Relaxed structures: Pt5TlSi

In strained Pt5TlSi, one Tl atom in 4 was replaced by In or Pb. All runs used one cell of 28 atoms, in which the atoms and the lattice normal to the strained plane relaxed.

Pt5TlSi (P4/mmm), under +2.25% of biaxial strain in the (001) plane (on the ordered crystal's own axes), relaxed in PBEsol (Quantum ESPRESSO):
{"group": "P4/mmm", "cell": {"a": 4.048, "c": 6.957}, "sites": [["Pt", "1a", 0, 0, 0], ["Pt", "4i", 0, 0.5, 0.2986], ["Si", "1b", 0, 0, 0.5], ["Tl", "1c", 0.5, 0.5, 0]]}

In substituting for Tl in Pt5TlSi (P4/mmm), under +2.25% of biaxial strain in the (001) plane (on the ordered crystal's own axes), 1 in 4, relaxed in PBEsol (Quantum ESPRESSO):
{"group": "I4/mmm", "cell": {"a": 8.096, "c": 13.857}, "sites": [["In", "2a", 0, 0, 0], ["Pt", "8h", 0.2471, 0.2471, 0], ["Pt", "16n", 0, 0.248, 0.1486], ["Pt", "16n", 0, 0.2505, 0.3511], ["Si", "8f", 0.25, 0.25, 0.25], ["Tl", "2b", 0, 0, 0.5], ["Tl", "4c", 0, 0.5, 0]]}

Pb substituting for Tl in Pt5TlSi (P4/mmm), under +2.25% of biaxial strain in the (001) plane (on the ordered crystal's own axes), 1 in 4, relaxed in PBEsol (Quantum ESPRESSO):
{"group": "I4/mmm", "cell": {"a": 8.096, "c": 13.94}, "sites": [["Pb", "2a", 0, 0, 0], ["Pt", "8h", 0.2496, 0.2496, 0.5], ["Pt", "16n", 0, 0.2495, 0.3509], ["Pt", "16n", 0, 0.2512, 0.1496], ["Si", "8f", 0.25, 0.25, 0.25], ["Tl", "2b", 0, 0, 0.5], ["Tl", "4c", 0, 0.5, 0]]}
